Relaxed structures: HfZr6N7

One point defect at a time was put into HfZr6N7: N vacancy (site 3 of 4); Hf-on-Zr antisite (site 3 of 3); O interstitial. The perfect cell has 28 atoms. Its lattice was held, and the atoms relaxed.

HfZr6N7 (C2/m), relaxed in r2SCAN:
{"group": "C2/m", "cell": {"a": 10.742, "b": 3.237, "c": 9.707, "beta": 95.74}, "sites": [["Hf", "2a", 0, 0, 0], ["N", "2d", 0, 0.5, 0.5], ["N", "4i", 0.0708, 0, 0.789], ["N", "4i", 0.1381, 0.5, 0.0693], ["N", "4i", 0.2139, 0, 0.3574], ["Zr", "4i", 0.0714, 0.5, 0.2865], ["Zr", "4i", 0.1434, 0, 0.5719], ["Zr", "4i", 0.2155, 0.5, 0.8572]]}

HfZr6N7 (C2/m), relaxed in PBEsol:
{"group": "C2/m", "cell": {"a": 10.662, "b": 3.215, "c": 9.638, "beta": 95.76}, "sites": [["Hf", "2a", 0, 0, 0], ["N", "2d", 0, 0.5, 0.5], ["N", "4i", 0.0711, 0, 0.7884], ["N", "4i", 0.139, 0.5, 0.0697], ["N", "4i", 0.2139, 0, 0.3573], ["Zr", "4i", 0.0713, 0.5, 0.2863], ["Zr", "4i", 0.1432, 0, 0.5718], ["Zr", "4i", 0.2153, 0.5, 0.8572]]}

HfZr6N7 (C2/m), relaxed in r2SCAN+D3(BJ):
{"group": "C2/m", "cell": {"a": 10.705, "b": 3.226, "c": 9.673, "beta": 95.74}, "sites": [["Hf", "2a", 0, 0, 0], ["N", "2d", 0, 0.5, 0.5], ["N", "4i", 0.0709, 0, 0.7889], ["N", "4i", 0.1382, 0.5, 0.0694], ["N", "4i", 0.2139, 0, 0.3574], ["Zr", "4i", 0.0714, 0.5, 0.2864], ["Zr", "4i", 0.1433, 0, 0.572], ["Zr", "4i", 0.2155, 0.5, 0.8572]]}

A neutral N vacancy (site 3 of 4) in HfZr6N7 (C2/m), 28-atom cell, relaxed in r2SCAN:
27
Lattice="-5.3709 1.6183 -0.0016 0 6.473 0 0.9736 -3.2365 -9.6583" pbc="T T T"
Hf 0.961 3.241 -9.635
N -3 -0.006 -9.005
N -2.982 3.246 -9.003
Zr -1.514 -1.642 -8.294
Zr -1.528 1.643 -8.291
N 0.007 3.238 -7.62
Zr -3.857 -0.025 -6.883
Zr -3.875 3.26 -6.883
N -2.429 1.625 -6.194
N -2.448 4.845 -6.192
Zr -0.989 0.003 -5.487
Zr -0.97 3.23 -5.545
N -4.884 3.245 -4.818
N -4.88 6.463 -4.823
Zr -3.408 1.619 -4.161
Zr -3.418 4.854 -4.147
N -1.961 0.001 -3.445
N -1.954 3.236 -3.449
Zr -0.49 1.616 -2.767
Zr -0.488 4.856 -2.767
N -4.4 1.619 -2.041
N -4.397 4.854 -2.046
Zr -2.924 3.235 -1.354
Zr -2.916 6.474 -1.361
N -1.413 1.609 -0.687
N -1.421 4.866 -0.681
Hf -5.359 4.853 -0.047

A neutral N vacancy (site 3 of 4) in HfZr6N7 (C2/m), 28-atom cell, relaxed in PBEsol:
27
Lattice="-5.3309 1.6073 -0.0007 0 6.4293 0 0.9681 -3.2146 -9.5892" pbc="T T T"
Hf 0.96 3.218 -9.57
N -2.96 -0.001 -8.929
N -2.95 3.218 -8.931
Zr -1.504 -1.64 -8.241
Zr -1.517 1.641 -8.234
N 0.005 3.215 -7.559
Zr -3.826 -0.032 -6.832
Zr -3.84 3.247 -6.827
N -2.415 1.609 -6.158
N -2.425 4.818 -6.153
Zr -0.965 3.21 -5.501
Zr -0.991 0.003 -5.433
N 0.479 1.611 -4.789
N -4.846 6.426 -4.796
Zr -3.386 1.61 -4.127
Zr -3.399 4.82 -4.111
N -1.946 0 -3.422
N -1.939 3.215 -3.424
Zr -0.485 1.606 -2.745
Zr -0.483 4.823 -2.745
N -4.364 1.607 -2.03
N -4.361 4.821 -2.032
Zr -2.889 6.431 -1.358
Zr -2.9 3.211 -1.349
N -1.408 1.604 -0.677
N -1.418 4.826 -0.67
Hf -5.31 4.821 -0.054

A neutral N vacancy (site 3 of 4) in HfZr6N7 (C2/m), 28-atom cell, relaxed in r2SCAN+D3(BJ):
27
Lattice="-5.3526 1.613 -0.0015 0 6.452 0 0.9704 -3.226 -9.624" pbc="T T T"
Hf 0.958 3.23 -9.602
N -2.988 -0.006 -8.972
N -2.97 3.235 -8.97
Zr -1.506 -1.634 -8.263
Zr -1.52 1.636 -8.261
N 0.007 3.227 -7.592
Zr -3.847 -0.023 -6.859
Zr -3.864 3.248 -6.86
N -2.421 1.62 -6.173
N -2.44 4.829 -6.171
Zr -0.984 0.003 -5.471
Zr -0.966 3.22 -5.525
N -4.867 3.234 -4.801
N -4.864 6.442 -4.806
Zr -3.398 1.614 -4.146
Zr -3.406 4.839 -4.132
N -1.954 0.001 -3.433
N -1.948 3.225 -3.437
Zr -0.488 1.611 -2.757
Zr -0.486 4.84 -2.757
N -4.384 1.613 -2.034
N -4.382 4.838 -2.038
Zr -2.906 6.452 -1.356
Zr -2.913 3.225 -1.349
N -1.41 1.604 -0.684
N -1.417 4.849 -0.678
Hf -5.342 4.837 -0.043

A neutral Hf-on-Zr antisite (site 3 of 3) in HfZr6N7 (C2/m), 28-atom cell, relaxed in r2SCAN:
28
Lattice="-5.3709 1.6183 -0.0016 0 6.473 0 0.9736 -3.2365 -9.6583" pbc="T T T"
Hf 0.973 -3.232 -9.653
N -2.988 0.003 -8.991
N -2.968 3.234 -9.022
Zr -1.477 -1.61 -8.275
Zr -1.488 1.61 -8.273
N 0.008 0.004 -7.62
N 0.002 3.234 -7.623
Zr -3.914 0 -6.893
Zr -3.909 3.236 -6.896
N -2.448 1.619 -6.207
N -2.449 4.854 -6.207
Zr -0.984 -0.001 -5.52
Zr -0.977 3.237 -5.525
N -4.879 0.003 -4.83
N 0.487 1.615 -4.833
Zr -3.408 1.624 -4.142
Zr -3.419 4.849 -4.139
N -1.947 3.234 -3.455
N -1.962 0.002 -3.415
Zr -0.472 1.626 -2.763
Zr -0.488 4.847 -2.773
N -4.38 1.59 -2.031
N -4.376 4.883 -2.026
Zr -2.915 3.237 -1.38
Hf -2.92 6.473 -1.382
N -1.443 1.589 -0.683
N -1.44 4.884 -0.678
Hf -0.013 3.232 -0.005

A neutral Hf-on-Zr antisite (site 3 of 3) in HfZr6N7 (C2/m), 28-atom cell, relaxed in PBEsol:
28
Lattice="-5.3309 1.6073 -0.0007 0 6.4293 0 0.9681 -3.2146 -9.5892" pbc="T T T"
Hf 0.967 -3.211 -9.585
N -2.953 0.002 -8.922
N -2.939 3.213 -8.948
Zr -1.465 -1.603 -8.217
Zr -1.471 1.603 -8.215
N 0.005 0.002 -7.56
N 0.002 3.213 -7.561
Zr -3.883 0 -6.844
Zr -3.879 3.214 -6.847
N -2.428 1.608 -6.163
N -2.428 4.821 -6.163
Zr -0.974 0 -5.48
Zr -0.969 3.215 -5.484
N -4.843 0.001 -4.795
N -4.846 3.213 -4.798
Zr -3.385 1.611 -4.111
Zr -3.392 4.818 -4.109
N -1.945 0.002 -3.398
N -1.932 3.213 -3.428
Zr -0.471 1.612 -2.743
Zr -0.482 4.817 -2.75
N -4.349 1.585 -2.023
N -4.347 4.844 -2.019
Zr -2.896 3.215 -1.37
Hf -2.898 6.429 -1.371
N -1.435 1.585 -0.678
N -1.434 4.844 -0.676
Hf -0.01 3.211 -0.003

A neutral Hf-on-Zr antisite (site 3 of 3) in HfZr6N7 (C2/m), 28-atom cell, relaxed in r2SCAN+D3(BJ):
28
Lattice="-5.3526 1.613 -0.0015 0 6.452 0 0.9704 -3.226 -9.624" pbc="T T T"
Hf 0.97 -3.222 -9.619
N -2.977 0.003 -8.958
N -2.957 3.224 -8.989
Zr -1.473 -1.605 -8.246
Zr -1.483 1.606 -8.244
N 0.008 0.004 -7.592
N 0.002 3.223 -7.595
Zr -3.901 0 -6.868
Zr -3.895 3.226 -6.872
N -2.439 1.614 -6.185
N -2.441 4.838 -6.185
Zr -0.98 -0.001 -5.5
Zr -0.973 3.227 -5.505
N -4.862 0.003 -4.812
N 0.486 1.61 -4.816
Zr -3.397 1.618 -4.127
Zr -3.407 4.834 -4.124
N -1.955 0.002 -3.404
N -1.94 3.224 -3.442
Zr -0.47 1.62 -2.753
Zr -0.486 4.832 -2.763
N -4.366 1.585 -2.025
N -4.361 4.867 -2.02
Zr -2.905 3.226 -1.375
Hf -2.91 6.452 -1.376
N -1.438 1.584 -0.68
N -1.435 4.867 -0.676
Hf -0.013 3.221 -0.005

A neutral O interstitial in HfZr6N7 (C2/m), 28-atom cell, relaxed in r2SCAN:
29
Lattice="-5.3709 1.6183 -0.0016 0 6.473 0 0.9736 -3.2365 -9.6583" pbc="T T T"
Hf 0.911 0.001 -9.632
Hf 0.911 3.225 -9.631
N -3.103 0.209 -8.81
N -3.104 3.03 -8.812
Zr -1.522 -1.622 -8.224
Zr -1.551 1.623 -8.23
N -0.083 -0.013 -7.582
N -0.059 3.252 -7.624
Zr -3.992 0 -6.854
Zr -3.99 3.243 -6.854
N -2.528 1.615 -6.196
N -2.501 4.859 -6.215
Zr -1.072 -0.006 -5.489
Zr -1.064 3.235 -5.507
N 0.408 1.601 -4.826
N 0.417 4.868 -4.823
Zr -3.476 1.629 -4.143
Zr -3.498 4.851 -4.147
N -2.036 -0.006 -3.432
N -2.044 3.247 -3.435
Zr -0.559 1.629 -2.795
Zr -0.559 4.837 -2.799
N -4.595 1.616 -2.298
N -4.428 4.85 -2.021
Zr -2.965 3.26 -1.397
Zr -2.964 6.463 -1.41
N -1.215 1.586 -0.711
N -1.493 4.881 -0.668
O -3.463 1.619 -0.331

A neutral O interstitial in HfZr6N7 (C2/m), 28-atom cell, relaxed in PBEsol:
29
Lattice="-5.3309 1.6073 -0.0007 0 6.4293 0 0.9681 -3.2146 -9.5892" pbc="T T T"
Hf 0.905 0.004 -9.568
Hf 0.896 3.204 -9.56
N -3.067 0.199 -8.755
N -3.068 3.016 -8.753
Zr -1.507 -1.61 -8.158
Zr -1.532 1.611 -8.172
N -0.058 3.229 -7.559
N -0.076 -0.012 -7.526
Zr -3.956 0.003 -6.806
Zr -3.956 3.218 -6.806
N -2.503 1.606 -6.15
N -2.483 4.825 -6.164
Zr -1.058 -0.004 -5.451
Zr -1.052 3.214 -5.469
N 0.406 1.595 -4.791
N 0.414 4.831 -4.787
Zr -3.454 1.616 -4.117
Zr -3.47 4.82 -4.116
N -2.019 -0.003 -3.41
N -2.027 3.222 -3.413
Zr -0.554 1.617 -2.773
Zr -0.555 4.807 -2.773
N -4.551 1.607 -2.269
N -4.401 4.817 -2.016
Zr -2.948 3.241 -1.388
Zr -2.947 6.413 -1.4
N -1.229 1.582 -0.708
N -1.49 4.844 -0.665
O -3.439 1.605 -0.325

A neutral O interstitial in HfZr6N7 (C2/m), 28-atom cell, relaxed in r2SCAN+D3(BJ):
29
Lattice="-5.3526 1.613 -0.0015 0 6.452 0 0.9704 -3.226 -9.624" pbc="T T T"
Hf 0.907 0.002 -9.599
Hf 0.907 3.214 -9.597
N -3.091 0.207 -8.781
N -3.091 3.022 -8.782
Zr -1.515 -1.616 -8.195
Zr -1.543 1.618 -8.202
N -0.081 -0.013 -7.554
N -0.058 3.241 -7.595
Zr -3.977 0 -6.83
Zr -3.975 3.233 -6.83
N -2.519 1.61 -6.174
N -2.492 4.843 -6.192
Zr -1.068 -0.006 -5.469
Zr -1.059 3.224 -5.488
N 0.407 1.596 -4.809
N 0.416 4.852 -4.806
Zr -3.464 1.624 -4.128
Zr -3.487 4.835 -4.132
N -2.029 -0.005 -3.421
N -2.038 3.237 -3.424
Zr -0.558 1.624 -2.785
Zr -0.558 4.821 -2.787
N -4.58 1.611 -2.286
N -4.415 4.835 -2.015
Zr -2.956 3.25 -1.391
Zr -2.955 6.441 -1.404
N -1.215 1.582 -0.708
N -1.488 4.865 -0.666
O -3.451 1.613 -0.33
